Crystal record: CdGeSn4S3Se3 (P2/m)

This crystal was built from Pb2Sn4S3Se3 (P2/m; itself made from PbSn2Se3 by substitution) by replacing Pb by Cd, then replacing 50% of the Cd by Ge in an ordered pattern.

PBEsol: plane-wave DFT (GPAW), gave the structure
PET-OMat-S: machine-learned potential, relaxed for itself

Computing times, on virtual CPUs of a shared server
Method | k-points | One run
PBEsol (GPAW) | 4×6×3 | 4.6 min on 2 CPUs
SCAN (VASP) | 4×6×3 | not given
HSE06 (VASP) | 2×4×2 | not given
PET-OMat-S | n/a | under 1 s on 1 CPU
One run is the wall time to compute the 12-atom cell from scratch, at fixed geometry with those k-points, plus any analysis of its bands, orbitals and charges, which differs between methods.

A machine-learned potential finds that this structure, once disturbed, distorts and gains at least 21 meV per atom. The formation energy's elemental references include the S8 molecule.

Property | Method and value
Formation energy (eV/atom) | PBEsol gives −0.405, PET-OMat-S gives −0.380
Volume per atom (Å³) | PBEsol gives 23.53, PET-OMat-S gives 25.01
Bulk modulus (GPa) | PET-OMat-S gives 52

It has no band gap in PBEsol.

At 0 K, PET-OMat-S finds it unstable, with imaginary vibration at the zone centre (down to 120i cm⁻¹).

Monoclinic, P2/m (No. 10), with a = 7.052 Å, b = 4.056 Å, c = 9.872 Å, β = 90.7°
S 2n (0.157, 1/2, 0.156), 1h (1/2, 1/2, 1/2)
Se 2m (0.666, 0, 0.148), 1c (0, 0, 1/2)
Sn 2n (0.167, 1/2, 0.673), 2m (0.333, 0, 0.325)
Ge 1a (0, 0, 0)
Cd 1e (1/2, 1/2, 0)

Cd has 2 S at 2.88 and 4 Se at 2.75 Å; Ge has 4 S at 2.77 and 2 Se at 2.79 Å.